Relaxed structures: Ru2Rh

In Ru2Rh, every Rh atom was replaced by Co or Ir. Each began in the structure of Ru2Rh, and the atoms and the lattice relaxed within its symmetry.

Ru2Rh (C2/c), relaxed in optB88-vdW (SIESTA):
{"group": "C2/c", "cell": {"a": 8.192, "b": 4.732, "c": 5.12, "beta": 122.41}, "sites": [["Rh", "4e", 0, 0.0842, 0.25], ["Ru", "8f", 0.1664, 0.4172, 0.7505]]}

Ru2Co (C2/c), relaxed in LDA (Quantum ESPRESSO):
{"group": "C2/c", "cell": {"a": 7.754, "b": 4.497, "c": 4.916, "beta": 122.94}, "sites": [["Co", "4e", 0, 0.0814, 0.25], ["Ru", "8f", 0.1696, 0.4131, 0.749]]}

Ru2Co (C2/c), relaxed in optB88-vdW (SIESTA):
{"group": "C2/c", "cell": {"a": 7.921, "b": 4.595, "c": 5.022, "beta": 122.98}, "sites": [["Co", "4e", 0, 0.0817, 0.25], ["Ru", "8f", 0.1698, 0.4128, 0.749]]}

Ru2Ir (C2/c), relaxed in LDA (Quantum ESPRESSO):
{"group": "C2/c", "cell": {"a": 8.065, "b": 4.658, "c": 5.037, "beta": 122.28}, "sites": [["Ir", "4e", 0, 0.084, 0.25], ["Ru", "8f", 0.1662, 0.4169, 0.7497]]}

Ru2Ir (C2/c), relaxed in optB88-vdW (SIESTA):
{"group": "C2/c", "cell": {"a": 8.219, "b": 4.748, "c": 5.133, "beta": 122.39}, "sites": [["Ir", "4e", 0, 0.0841, 0.25], ["Ru", "8f", 0.1663, 0.4169, 0.7497]]}

Ru2Co (C2/c), held on the lattice of Ru2Rh, spin-polarized, relaxed in LDA (Quantum ESPRESSO):
{"group": "C2/c", "cell": {"a": 8.023, "b": 4.635, "c": 5.018, "beta": 122.39}, "sites": [["Co", "4e", 0, 0.0805, 0.25], ["Ru", "8f", 0.1691, 0.4135, 0.7493]]}

Ru2Co (C2/c), held on the lattice of Ru2Rh, spin-polarized, relaxed in optB88-vdW (SIESTA):
{"group": "C2/c", "cell": {"a": 8.192, "b": 4.732, "c": 5.12, "beta": 122.41}, "sites": [["Co", "4e", 0, 0.0802, 0.25], ["Ru", "8f", 0.1689, 0.4135, 0.749]]}
